MgZn3Zr4Bi4 (I4mm)

MgZn3Zr4Bi4 was modelled from MgZrBi (P4/nmm) by replacing 75% of the Mg by Zn in an ordered pattern.

Method
The DFT code relaxed the cell in r2SCAN, with the DFT code's soft PAW datasets, plane waves to 500 eV, Gaussian smearing of 0.1 eV. A copy was also relaxed with the hybrid HSE06 and PBEsol.

Computing times, on virtual CPUs of a shared AMD EPYC server
Method | k-points | One run
r2SCAN | 6×6×6 | 1.7 min on 1 CPU
PBEsol | 6×6×6 | 79 s on 1 CPU
HSE06 | 6×6×6 | 64 s on 12 CPUs
One run is the wall time to compute the 12-atom cell from scratch, at fixed geometry with those k-points, plus any analysis of its bands, orbitals and charges, which differs between methods.

HSE06 tends to make a metal's bands too wide and its moments too large, so a GGA is often nearer to measurement. The density of states is a broadened average over interpolated bands, and can be 20% or more from the value at the Fermi level itself.

Properties
Property | r2SCAN | HSE06 | PBEsol
Formation energy (eV/atom) | −0.348 | −0.380 | −0.328
Volume per atom (Å³) | 23.23 | 23.12 | 22.52
Bulk modulus (GPa) | n/a | n/a | 71
Density of states within 0.4 eV of E_F (states/eV per atom) | 0.44 | 0.38 | 0.47
Shear modulus (GPa) | n/a | n/a | 35
Debye temperature from elasticity (K) | n/a | n/a | 235

It has no band gap in r2SCAN, and the states at the Fermi level are mainly Zr d. It has none in HSE06 either.

Stability
At 0 K, r2SCAN finds no imaginary vibration at the zone centre. Its r2SCAN energy of mixing from MgZrBi and ZnZrBi in the P4/nmm structure is +10 meV/atom.

Structure
The crystal is tetragonal (I4mm). Its primitive cell in POSCAR format:
MgZn3Zr4Bi4
1.0
-4.3952 4.3952 0
-4.3952 -4.3952 0
4.3952 0 7.2156
Mg Zn Zr Bi
1 3 4 4
Direct
0.9033 0.9033 0.3067
0.3861 0.3861 0.2722
0.6103 0.1103 0.7207
0.1103 0.6103 0.7207
0.9976 0.9976 0.9958
0.4982 0.4982 0.9958
0.9976 0.4982 0.9958
0.4982 0.9976 0.9958
0.0984 0.0984 0.6968
0.59 0.59 0.68
0.405 0.905 0.31
0.905 0.405 0.31